Cubic Bi3GaBr3 from first principles

This crystal was built from La3GaBr3 (Pm-3m) by replacing La by Bi.

Method
We optimised the atoms and lattice with plane-wave PBE in VASP, keeping the symmetry. For comparison we relaxed it with the machine-learned potential PET-OMat-S.

Computing times, on virtual CPUs of a shared server
Method | k-points | One run
PBE (VASP) | 8×8×8 | not given
SCAN (GPAW) | 8×8×8 | 6.3 min on 6 CPUs
PET-OMat-S | n/a | under 1 s on 1 CPU
One run is the wall time to compute the 7-atom cell from scratch, at fixed geometry with those k-points, plus any analysis of its bands, orbitals and charges, which differs between methods.

A machine-learned potential finds that this structure, once disturbed, distorts and gains at least 117 meV per atom. The formation energy's elemental references include the Br2 molecule. The density of states is a broadened average over interpolated bands, and can be 20% or more from the value at the Fermi level itself.

Structure
Cubic, Pm-3m (No. 221), with a = 6.147 Å
Ga 1b (1/2, 1/2, 1/2)
Br 3d (0, 0, 1/2)
Bi 3c (0, 1/2, 1/2)

Properties
Property | Method and value
Formation energy (eV/atom) | PBE gives −0.232, PET-OMat-S gives −0.224
Volume per atom (Å³) | PBE gives 33.19, PET-OMat-S gives 33.36
Bulk modulus (GPa) | PBE gives 37, PET-OMat-S gives 36
Density of states at E_F (states/eV per atom) | PBE gives 0.43
Shear modulus (GPa) | PBE gives 9, PET-OMat-S gives 6

It has no band gap in PBE, and the states at the Fermi level are mainly Bi p.

Stability
At 0 K, PET-OMat-S finds a vibration that is very soft or unstable.